Relaxed structures: Li2PdAl

In Li2PdAl, every Al atom was replaced by Ga, In or Sb. Each began in the structure of Li2PdAl, and the atoms and the lattice relaxed within its symmetry.

Li2PdAl (F-43m), relaxed in rev-vdW-DF2 (CP2K):
{"group": "F-43m", "cell": {"a": 6.085}, "sites": [["Al", "4a", 0, 0, 0], ["Li", "4b", 0, 0, 0.5], ["Li", "4c", 0.25, 0.25, 0.25], ["Pd", "4d", 0.25, 0.25, 0.75]]}

Li2PdGa (F-43m), relaxed in rev-vdW-DF2 (CP2K):
{"group": "F-43m", "cell": {"a": 6.081}, "sites": [["Ga", "4a", 0, 0, 0], ["Li", "4b", 0, 0, 0.5], ["Li", "4c", 0.25, 0.25, 0.25], ["Pd", "4d", 0.25, 0.25, 0.75]]}

Li2PdIn (F-43m), relaxed in rev-vdW-DF2 (CP2K):
{"group": "F-43m", "cell": {"a": 6.392}, "sites": [["In", "4a", 0, 0, 0], ["Li", "4b", 0, 0, 0.5], ["Li", "4c", 0.25, 0.25, 0.25], ["Pd", "4d", 0.25, 0.25, 0.75]]}

Li2PdSb (F-43m), held on the lattice of Li2PdAl, relaxed in PBEsol (Quantum ESPRESSO):
{"group": "F-43m", "cell": {"a": 6.034}, "sites": [["Li", "4b", 0, 0, 0.5], ["Li", "4c", 0.25, 0.25, 0.25], ["Pd", "4d", 0.25, 0.25, 0.75], ["Sb", "4a", 0, 0, 0]]}

Li2PdSb (F-43m), held on the lattice of Li2PdAl, relaxed in r2SCAN (VASP):
{"group": "F-43m", "cell": {"a": 6.061}, "sites": [["Li", "4b", 0, 0, 0.5], ["Li", "4c", 0.25, 0.25, 0.25], ["Pd", "4d", 0.25, 0.25, 0.75], ["Sb", "4a", 0, 0, 0]]}

Li2PdSb (F-43m), held on the lattice of Li2PdAl, relaxed in rev-vdW-DF2 (CP2K):
{"group": "F-43m", "cell": {"a": 6.085}, "sites": [["Li", "4b", 0, 0, 0.5], ["Li", "4c", 0.25, 0.25, 0.25], ["Pd", "4d", 0.25, 0.25, 0.75], ["Sb", "4a", 0, 0, 0]]}
